Monoclinic Na3CrH6 from first principles

This crystal was built from Li3RhH6 (C2/m) by replacing Rh by Cr, then replacing Li by Na.

Structure relaxed by PBEsol in the program VASP. Relaxed separately: the hybrid HSE06 (VASP), the machine-learned potential PET-OMat-S and r2SCAN (GPAW).

Computing times, on virtual CPUs of a shared Intel Xeon server
Method | k-points | One run
PBEsol (VASP) | 7×7×7 | not given
r2SCAN (GPAW) | 7×7×7 | 3.4 min on 8 CPUs
HSEsol (VASP) | 3×3×3 | not given
HSE06 (VASP) | 3×3×3 | not given
PET-OMat-S | n/a | under 1 s on 1 CPU
PBEsol+DMFT (w2dynamics) | 8×8×8 | not given
One run is the wall time to compute the 10-atom cell from scratch, at fixed geometry with those k-points, plus any analysis of its bands, orbitals and charges, which differs between methods. Semilocal runs correct the energies, forces and stresses of HSEsol (VASP) and HSE06 (VASP) for a coarse k-mesh, and a single run's time leaves them out. DMFT's k-points and times are for primitive cells, which can have fewer atoms, and one run covers its bands and all the iterations of its loop.

The HSE06 k-mesh is coarse, which can put its gap about 0.1 eV off. Bulk Na3CrH6 was computed with parallel spins. At its relaxed geometry under PBEsol, the lower of two antiparallel starts ends within 15 meV per magnetic atom, so the true order is left open.

The crystal is monoclinic, C2/m (No. 12), with a = 9.281 Å, b = 5.369 Å, c = 5.410 Å, β = 124.7°. Its sites are H 4i (0.285, 0, 0.199), 8j (0.048, 0.277, 0.333); Na 2a (0, 0, 0), 4i (0.247, 0, 0.738); Cr 2d (0, 1/2, 1/2). Cr has 6 H at 1.71 Å.

Property | PBEsol | HSE06 | PET-OMat-S | r2SCAN
Band gap (eV) | 1.79 | 4.50 | n/a | 2.91
Formation energy (eV/atom) | −0.146 | −0.230 | −0.155 | n/a
Spin moment per atom (μB) | 0.30 | 0.30 | n/a | 0.30
Volume per atom (Å³) | 11.08 | 11.30 | 11.54 | 11.17
Bulk modulus (GPa) | 34 | n/a | n/a | n/a
Harmonic-mean electron mass (m_e) | 0.865 | 0.661 | n/a | n/a
Shear modulus (GPa) | 18 | n/a | n/a | n/a

In PBEsol the valence edge is mainly Cr d; the conduction edge is mainly Cr d. GAM in the program VASP disagrees on the formation energy, giving −0.019 eV/atom. Dynamical mean-field theory (PBEsol+DMFT in w2dynamics; U = 4.5 eV and J = 0.7 eV on Cr d) describes the paramagnet at 600 K. Such results depend on U and J, and a gap is typically 0.6 eV off. The paramagnet is an insulator, whose states are 72% Cr d just below the gap and 83% just above. It has a gap of about 2.8 eV and unscreened d moments of up to 3.3 μB.

At 0 K, PBEsol finds no imaginary vibration at the zone centre, though r2SCAN finds a vibration that is very soft or unstable.